Relaxed structures: CaSc2Pt3

A uniaxial stress strained CaSc2Pt3 along [001]. Positive strain is tensile. Indices refer to the conventional cell of the ordered crystal (P4/mmm). The atoms and the rest of the lattice relaxed, so that the only stress is the imposed one.

CaSc2Pt3 (P4/mmm), relaxed in PBEsol (VASP):
{"group": "P4/mmm", "cell": {"a": 3.291, "c": 10.214}, "sites": [["Ca", "1a", 0, 0, 0], ["Pt", "1d", 0.5, 0.5, 0.5], ["Pt", "2h", 0.5, 0.5, 0.1987], ["Sc", "2g", 0, 0, 0.3396]]}

CaSc2Pt3 (P4/mmm), -3% uniaxial strain along [001], relaxed in r2SCAN (VASP):
{"group": "P4/mmm", "cell": {"a": 3.353, "c": 9.987}, "sites": [["Ca", "1a", 0, 0, 0], ["Pt", "1d", 0.5, 0.5, 0.5], ["Pt", "2h", 0.5, 0.5, 0.197], ["Sc", "2g", 0, 0, 0.3377]]}

CaSc2Pt3 (P4/mmm), -3% uniaxial strain along [001], relaxed in PBEsol (VASP):
{"group": "P4/mmm", "cell": {"a": 3.323, "c": 9.908}, "sites": [["Ca", "1a", 0, 0, 0], ["Pt", "1d", 0.5, 0.5, 0.5], ["Pt", "2h", 0.5, 0.5, 0.1967], ["Sc", "2g", 0, 0, 0.3378]]}

CaSc2Pt3 (P4/mmm), -1.5% uniaxial strain along [001], relaxed in r2SCAN (VASP):
{"group": "P4/mmm", "cell": {"a": 3.338, "c": 10.141}, "sites": [["Ca", "1a", 0, 0, 0], ["Pt", "1d", 0.5, 0.5, 0.5], ["Pt", "2h", 0.5, 0.5, 0.1981], ["Sc", "2g", 0, 0, 0.3385]]}

CaSc2Pt3 (P4/mmm), -1.5% uniaxial strain along [001], relaxed in PBEsol (VASP):
{"group": "P4/mmm", "cell": {"a": 3.307, "c": 10.061}, "sites": [["Ca", "1a", 0, 0, 0], ["Pt", "1d", 0.5, 0.5, 0.5], ["Pt", "2h", 0.5, 0.5, 0.1978], ["Sc", "2g", 0, 0, 0.3386]]}

CaSc2Pt3 (P4/mmm), +1.5% uniaxial strain along [001], relaxed in r2SCAN (VASP):
{"group": "P4/mmm", "cell": {"a": 3.304, "c": 10.45}, "sites": [["Ca", "1a", 0, 0, 0], ["Pt", "1d", 0.5, 0.5, 0.5], ["Pt", "2h", 0.5, 0.5, 0.1996], ["Sc", "2g", 0, 0, 0.3405]]}

CaSc2Pt3 (P4/mmm), +1.5% uniaxial strain along [001], relaxed in PBEsol (VASP):
{"group": "P4/mmm", "cell": {"a": 3.273, "c": 10.367}, "sites": [["Ca", "1a", 0, 0, 0], ["Pt", "1d", 0.5, 0.5, 0.5], ["Pt", "2h", 0.5, 0.5, 0.1993], ["Sc", "2g", 0, 0, 0.3406]]}

CaSc2Pt3 (P4/mmm), +3% uniaxial strain along [001], relaxed in r2SCAN (VASP):
{"group": "P4/mmm", "cell": {"a": 3.287, "c": 10.604}, "sites": [["Ca", "1a", 0, 0, 0], ["Pt", "1d", 0.5, 0.5, 0.5], ["Pt", "2h", 0.5, 0.5, 0.1999], ["Sc", "2g", 0, 0, 0.3414]]}

CaSc2Pt3 (P4/mmm), +3% uniaxial strain along [001], relaxed in PBEsol (VASP):
{"group": "P4/mmm", "cell": {"a": 3.256, "c": 10.52}, "sites": [["Ca", "1a", 0, 0, 0], ["Pt", "1d", 0.5, 0.5, 0.5], ["Pt", "2h", 0.5, 0.5, 0.1996], ["Sc", "2g", 0, 0, 0.3414]]}

CaSc2Pt3 (P4/mmm), +3% uniaxial strain along [001], other dimensions held, relaxed in r2SCAN (VASP):
{"group": "P4/mmm", "cell": {"a": 3.321, "c": 10.604}, "sites": [["Ca", "1a", 0, 0, 0], ["Pt", "1d", 0.5, 0.5, 0.5], ["Pt", "2h", 0.5, 0.5, 0.2021], ["Sc", "2g", 0, 0, 0.3414]]}

CaSc2Pt3 (P4/mmm), +3% uniaxial strain along [001], other dimensions held, relaxed in PBEsol (VASP):
{"group": "P4/mmm", "cell": {"a": 3.291, "c": 10.52}, "sites": [["Ca", "1a", 0, 0, 0], ["Pt", "1d", 0.5, 0.5, 0.5], ["Pt", "2h", 0.5, 0.5, 0.2019], ["Sc", "2g", 0, 0, 0.3415]]}
